Relaxed structures: ZrTiH4

In ZrTiH4, every Ti atom was replaced by V, Sn or Hf. Each began in the structure of ZrTiH4, and the atoms and the lattice relaxed within its symmetry.

ZrVH4 (C2/m), held on the lattice of ZrTiH4, spin-polarized, relaxed in PBE (VASP):
{"group": "C2/m", "cell": {"a": 5.51, "b": 3.379, "c": 5.493, "beta": 104.44}, "sites": [["H", "4i", 0.1159, 0.5, 0.8476], ["H", "4i", 0.1335, 0, 0.3982], ["V", "2d", 0, 0.5, 0.5], ["Zr", "2a", 0, 0, 0]]}
